Relaxed structures: HfTiSi2

In HfTiSi2, every Si atom was replaced by C or Ge. Each began in the structure of HfTiSi2, and the atoms and the lattice relaxed within its symmetry.

HfTiGe2 (Pmn21), held on the lattice of HfTiSi2, relaxed in PBE (GPAW):
{"group": "Pmn2_1", "cell": {"a": 3.721, "b": 6.726, "c": 5.15}, "sites": [["Ge", "2a", 0, 0.187, 0.8423], ["Ge", "2a", 0, 0.7153, 0.6562], ["Hf", "2a", 0, 0.5731, 0.1326], ["Ti", "2a", 0, 0.0743, 0.3689]]}
